Relaxed structures: VBO3

Biaxial strain was applied to VBO3 in the (0001) plane. Positive strain is tensile. The atoms and the rest of the lattice relaxed, so that the only stress is the imposed one.

VBO3 (R-3c), spin-polarized, relaxed in PBE (Quantum ESPRESSO):
{"group": "R-3c", "cell": {"a": 4.638, "c": 14.669}, "sites": [["B", "6a", 0, 0, 0.25], ["O", "18e", 0, 0.2992, 0.25], ["V", "6b", 0, 0, 0]]}

VBO3 (R-3c), -1% biaxial strain in the (0001) plane, spin-polarized, relaxed in PBE (Quantum ESPRESSO):
{"group": "R-3c", "cell": {"a": 4.591, "c": 14.824}, "sites": [["B", "6a", 0, 0, 0.25], ["O", "18e", 0, 0.3013, 0.25], ["V", "6b", 0, 0, 0]]}

VBO3 (R-3c), -0.5% biaxial strain in the (0001) plane, spin-polarized, relaxed in PBE (Quantum ESPRESSO):
{"group": "R-3c", "cell": {"a": 4.614, "c": 14.746}, "sites": [["B", "6a", 0, 0, 0.25], ["O", "18e", 0, 0.3002, 0.75], ["V", "6b", 0, 0, 0]]}

VBO3 (R-3c), +0.5% biaxial strain in the (0001) plane, spin-polarized, relaxed in PBE (Quantum ESPRESSO):
{"group": "R-3c", "cell": {"a": 4.661, "c": 14.594}, "sites": [["B", "6a", 0, 0, 0.25], ["O", "18e", 0, 0.2981, 0.25], ["V", "6b", 0, 0, 0]]}

VBO3 (R-3c), +1% biaxial strain in the (0001) plane, spin-polarized, relaxed in PBE (Quantum ESPRESSO):
{"group": "R-3c", "cell": {"a": 4.684, "c": 14.519}, "sites": [["B", "6a", 0, 0, 0.25], ["O", "18e", 0, 0.2971, 0.25], ["V", "6b", 0, 0, 0]]}

VBO3 (R-3c), +1% biaxial strain in the (0001) plane, other dimensions held, spin-polarized, relaxed in PBE (Quantum ESPRESSO):
{"group": "R-3c", "cell": {"a": 4.684, "c": 14.669}, "sites": [["B", "6a", 0, 0, 0.25], ["O", "18e", 0, 0.2973, 0.25], ["V", "6b", 0, 0, 0]]}
